Relaxed structures: Zr3InN2

In Zr3InN2 at 16 GPa, every Zr atom was replaced by Ti, Sn or Hf. Each began in the structure of Zr3InN2, and the atoms and the lattice relaxed at 16 GPa within its symmetry.

Ti3InN2 (P63/mmc), at 16 GPa, relaxed in r2SCAN (VASP):
{"group": "P6_3/mmc", "cell": {"a": 2.98, "c": 18.409}, "sites": [["In", "2b", 0, 0, 0.25], ["N", "4f", "1/3", "2/3", 0.5663], ["Ti", "2a", 0, 0, 0], ["Ti", "4f", "1/3", "2/3", 0.1251]]}

Ti3InN2 (P63/mmc), at 16 GPa, relaxed in PBEsol (VASP):
{"group": "P6_3/mmc", "cell": {"a": 2.961, "c": 18.23}, "sites": [["In", "2b", 0, 0, 0.25], ["N", "4f", "1/3", "2/3", 0.5666], ["Ti", "2a", 0, 0, 0], ["Ti", "4f", "1/3", "2/3", 0.1247]]}

Sn3InN2 (P63/mmc), at 16 GPa, relaxed in r2SCAN (VASP):
{"group": "P6_3/mmc", "cell": {"a": 3.157, "c": 22.012}, "sites": [["In", "2b", 0, 0, 0.25], ["N", "4f", "1/3", "2/3", 0.5545], ["Sn", "2a", 0, 0, 0], ["Sn", "4f", "1/3", "2/3", 0.1338]]}

Sn3InN2 (P63/mmc), at 16 GPa, relaxed in PBEsol (VASP):
{"group": "P6_3/mmc", "cell": {"a": 3.149, "c": 21.804}, "sites": [["In", "2b", 0, 0, 0.25], ["N", "4f", "1/3", "2/3", 0.5556], ["Sn", "2a", 0, 0, 0], ["Sn", "4f", "1/3", "2/3", 0.1342]]}

Hf3InN2 (P63/mmc), at 16 GPa, relaxed in r2SCAN (VASP) (doubtful):
{"group": "P6_3/mmc", "cell": {"a": 3.12, "c": 19.692}, "sites": [["Hf", "2a", 0, 0, 0], ["Hf", "4f", "1/3", "2/3", 0.1302], ["In", "2b", 0, 0, 0.25], ["N", "4f", "1/3", "2/3", 0.5643]]}

Hf3InN2 (P63/mmc), at 16 GPa, relaxed in PBEsol (VASP):
{"group": "P6_3/mmc", "cell": {"a": 3.107, "c": 19.533}, "sites": [["Hf", "2a", 0, 0, 0], ["Hf", "4f", "1/3", "2/3", 0.13], ["In", "2b", 0, 0, 0.25], ["N", "4f", "1/3", "2/3", 0.5653]]}
